VMo3N4 (P63/mmc)

This crystal was built from TiMo3N4 (P63mc; itself made from MoN by substitution) by replacing Ti by V.

Method
The geometry is from PBEsol (VASP, 520 eV cutoff) under symmetry constraints. Values from the machine-learned potential MACE-MPA-0 follow a separate relaxation.

Computing times, on virtual CPUs of a shared server
Method | k-points | One run
PBEsol (VASP) | 7×7×6 | 2.4 min on 6 CPUs
r2SCAN (VASP) | 7×7×6 | 5.7 min on 6 CPUs
MACE-MPA-0 | n/a | under 1 s on 1 CPU
One run is the wall time to compute the 16-atom cell from scratch, at fixed geometry with those k-points, plus any analysis of its bands, orbitals and charges, which differs between methods.

A machine-learned potential finds that this structure, once disturbed, distorts and gains at least 6 meV per atom. The density of states is a broadened average over interpolated bands, and can be 20% or more from the value at the Fermi level itself.

Structure
data_VMo3N4
_symmetry_space_group_name_H-M 'P63/mmc'
_symmetry_Int_Tables_number 194
_cell_length_a 5.62
_cell_length_b 5.62
_cell_length_c 5.546
_cell_angle_alpha 90
_cell_angle_beta 90
_cell_angle_gamma 120
loop_
_atom_site_label
_atom_site_fract_x
_atom_site_fract_y
_atom_site_fract_z
N1 0.3237 0.1618 0.25
N2 0.3333 0.6667 0.25
V1 0 0 0
Mo1 0 0.5 0

Properties
Formation energy (eV/atom): PBEsol gives −0.789, MACE-MPA-0 gives −0.515
Volume per atom (Å³): PBEsol gives 9.48, MACE-MPA-0 gives 9.70
Bulk modulus (GPa): MACE-MPA-0 gives 378
Density of states within 0.4 eV of E_F (states/eV per atom): PBEsol gives 0.48

It has no band gap in PBEsol, and the states at the Fermi level are mainly Mo d and V d.

Stability
At 0 K, MACE-MPA-0 finds a vibration that is very soft or unstable.